Relaxed structures from a DFT study of Bi on Cu's site in Cu2O (Pn-3m)

They can include metastable forms and reference structures, such as a clean host or a free molecule. Learned potentials proposed many of the starting structures, and made any amorphous part.

A periodic cell (1 Bi, 35 Cu and 18 O atoms, net moment 2 μB), relaxed in DD-RSH-CAM:
54
Lattice="0 -4.2466 -8.4931 -8.4931 0 4.2466 -4.2466 8.4931 0" pbc="T T T"
O -3.162 1.049 -7.438
Cu -4.222 -2.121 -6.392
Cu -2.137 0.001 -6.355
Cu -4.23 2.149 -6.41
Cu -6.316 4.233 -6.391
O -5.236 -1.011 -5.373
O -9.568 3.192 -5.335
O -5.297 3.163 -5.297
O -1.128 -1.036 -5.246
Cu -4.241 0.089 -4.307
Cu -6.36 2.111 -4.253
Cu -10.649 2.157 -4.261
Cu -8.486 4.219 -4.28
Cu -4.207 4.219 -4.268
Bi -8.488 -4.245 -4.247
Cu -2.173 -2.16 -4.246
Cu -8.515 0.019 -4.247
Cu -6.183 -1.956 -4.138
O -7.415 1.051 -3.205
O -3.238 1.137 -3.198
O -7.463 5.258 -3.19
O -7.14 -2.884 -2.903
Cu -2.297 -0.116 -2.267
Cu -4.347 6.206 -2.293
Cu -6.339 0.036 -2.117
Cu -8.462 2.083 -2.135
Cu -4.271 2.164 -2.111
Cu -6.391 4.211 -2.133
Cu -8.488 6.368 -2.126
Cu -8.382 -1.957 -1.957
Cu -10.434 4.362 -1.983
O -5.587 7.133 -1.346
O -5.266 -1.013 -1.063
O -9.498 3.108 -1.048
O -5.316 3.198 -1.042
Cu -6.547 6.204 -0.114
Cu -8.526 0.03 0.019
Cu -4.246 0.026 0.029
Cu -10.615 2.123 0
Cu -6.373 2.138 0.004
Cu -2.084 2.091 0.013
Cu -4.217 4.23 0.001
Cu -10.557 6.406 -0.007
Cu -8.494 4.159 0.058
O -7.437 1.087 1.049
O -11.602 5.283 0.996
O -3.167 1.055 1.084
O -7.498 5.261 1.121
Cu -6.418 0.016 2.141
Cu -10.595 4.247 2.107
Cu -6.368 4.248 2.121
Cu -8.512 6.37 2.14
Cu -8.503 2.101 2.163
O -9.57 3.2 3.192

A periodic cell (1 Bi, 35 Cu and 18 O atoms, charge -1, net moment 1 μB), relaxed in DD-RSH-CAM:
54
Lattice="0 -4.2466 -8.4931 -8.4931 0 4.2466 -4.2466 8.4931 0" pbc="T T T"
O -3.195 1.05 -7.456
Cu -2.177 0.009 -6.353
Cu -4.252 2.152 -6.43
Cu -4.309 -2.083 -6.345
Cu -6.372 4.239 -6.336
O -5.361 -1.013 -5.328
O -9.441 3.112 -5.342
O -5.345 3.07 -5.273
O -1.158 -0.988 -5.223
Cu -8.541 -0.059 -4.331
Cu -4.292 0.053 -4.281
Cu -10.57 2.082 -4.284
Cu -8.452 4.196 -4.263
Cu -4.292 4.214 -4.296
Cu -2.191 -2.106 -4.222
Cu -6.394 2.003 -4.232
Cu -2.125 2.064 -4.242
Bi -8.246 -4.031 -4.045
Cu -6.174 -1.941 -3.975
O -7.432 0.89 -3.217
O -3.249 1.091 -3.184
O -7.467 5.288 -3.179
O -6.911 -2.609 -2.447
Cu -8.876 -2.209 -2.217
Cu -2.2 -0.011 -2.159
Cu -8.448 1.964 -2.157
Cu -4.291 6.365 -2.241
Cu -4.185 -2.079 -2.072
Cu -6.321 -0.019 -2.064
Cu -4.279 2.148 -2.11
Cu -6.392 4.228 -2.149
Cu -10.365 4.347 -1.903
O -5.367 7.387 -1.18
O -9.466 2.996 -1.058
O -5.335 3.205 -1.063
O -5.172 -0.962 -0.978
Cu -6.405 6.349 -0.106
Cu -10.592 6.435 -0.061
Cu -8.489 0.005 0.024
Cu -6.356 2.102 -0.004
Cu -2.118 2.168 -0.03
Cu -8.453 4.127 -0.024
Cu -4.242 4.246 -0.029
Cu -4.187 0.097 0.086
O -11.718 5.351 0.92
O -7.425 5.275 0.965
O -7.403 1.05 1.069
O -3.198 1.16 1.144
Cu -10.659 4.311 1.981
Cu -6.296 -0.032 2.117
Cu -8.498 2.083 2.119
Cu -6.394 4.259 2.072
Cu -8.429 6.337 2.052
O -9.616 3.236 3.016

A periodic cell (1 Bi, 35 Cu and 18 O atoms, charge -2), relaxed in DD-RSH-CAM:
54
Lattice="0 -4.2466 -8.4931 -8.4931 0 4.2466 -4.2466 8.4931 0" pbc="T T T"
O -3.016 1.033 -7.171
Cu -6.382 4.298 -6.373
Cu -4.258 -2.048 -6.288
Cu -6.303 0.009 -6.284
Cu -4.193 2.15 -6.255
Cu -1.993 -0.079 -6.172
O -9.574 3.122 -5.459
O -5.293 -1.03 -5.182
O -5.361 3.196 -5.245
O -0.951 -1.132 -5.114
Cu -8.577 4.146 -4.377
Cu -4.246 4.261 -4.267
Cu -2.129 -2.209 -4.163
Cu -8.485 0.05 -4.225
Cu -4.268 0.106 -4.177
Cu -10.639 2.132 -4.219
Cu -6.387 2.143 -4.173
Cu -6.333 -2.105 -4.134
O -7.59 5.172 -3.292
O -3.247 1.238 -3.152
O -7.348 -3.165 -3.058
O -7.407 1.036 -3.124
Cu -2.294 -0.109 -2.332
Cu -6.382 4.302 -2.189
Cu -8.507 6.333 -2.178
Cu -6.294 0.036 -2.071
Cu -8.451 2.118 -2.082
Cu -4.219 2.337 -2.076
Cu -8.411 -2.136 -1.992
Cu -10.522 4.263 -2.042
Cu -3.83 6.493 -2.018
O -5.84 6.761 -1.869
O -5.168 -0.993 -1.06
O -9.471 3.183 -1.004
O -5.19 3.475 -1.038
Cu -6.519 6.187 -0.268
Bi -4.521 8.257 -0.196
Cu -6.247 2.344 -0.072
Cu -8.368 0.061 0.036
Cu -4.179 0.112 0.02
Cu -2.105 2.274 0.02
Cu -10.489 6.41 -0.05
Cu -10.583 2.192 0.055
Cu -8.412 4.22 0.073
Cu -4.102 4.391 0.13
O -7.308 1.272 0.914
O -11.574 5.308 0.917
O -3.204 1.22 1.1
O -7.328 5.281 1.112
Cu -6.352 0.082 2.008
Cu -10.553 4.336 2.066
Cu -8.409 6.364 2.089
Cu -8.621 1.809 2.291
O -9.532 3.324 3.162

A periodic cell (36 Cu and 18 O atoms), relaxed in HSE06:
54
Lattice="0 -4.2466 -8.4931 -8.4931 0 4.2466 -4.2466 8.4931 0" pbc="T T T"
O -3.159 1.084 -7.415
Cu -4.235 -2.105 -6.378
Cu -2.098 0.017 -6.362
Cu -4.234 2.141 -6.364
Cu -6.367 4.267 -6.385
O -1.047 -1.054 -5.302
O -5.303 -1.047 -5.318
O -9.571 3.192 -5.349
O -5.32 3.196 -5.322
Cu -6.367 -2.106 -4.258
Cu -2.128 -2.118 -4.261
Cu -4.236 0.012 -4.255
Cu -10.608 2.134 -4.261
Cu -6.373 2.132 -4.257
Cu -8.513 4.249 -4.275
Cu -4.249 4.261 -4.268
Cu -8.478 0.02 -4.249
O -7.433 -3.166 -3.198
O -7.421 1.079 -3.177
O -3.175 1.087 -3.198
O -7.447 5.309 -3.211
Cu -4.234 6.391 -2.163
Cu -8.484 -2.113 -2.121
Cu -4.238 -2.11 -2.138
Cu -6.348 0.021 -2.127
Cu -2.116 0.021 -2.146
Cu -8.489 2.146 -2.128
Cu -4.225 2.158 -2.137
Cu -10.615 4.267 -2.141
Cu -6.363 4.28 -2.138
O -5.287 -1.043 -1.069
O -9.548 3.218 -1.074
O -5.278 3.234 -1.082
O -5.289 7.454 -1.1
Cu -8.475 0.025 -0.007
Cu -4.226 0.024 -0.009
Cu -10.607 2.15 -0.015
Cu -6.341 2.173 -0.024
Cu -2.108 2.155 -0.014
Cu -8.472 4.279 -0.019
Cu -4.221 4.28 0.002
Cu -10.602 6.39 -0.011
Cu -6.347 6.393 -0.03
O -7.409 1.115 1.03
O -3.165 1.095 1.047
O -11.669 5.319 1.037
O -7.402 5.34 1.042
Cu -6.364 0.022 2.08
Cu -8.471 2.17 2.096
Cu -10.607 4.269 2.112
Cu -6.355 4.268 2.108
Cu -8.493 6.38 2.095
O -9.538 3.211 3.17
Cu -8.486 0.022 4.221
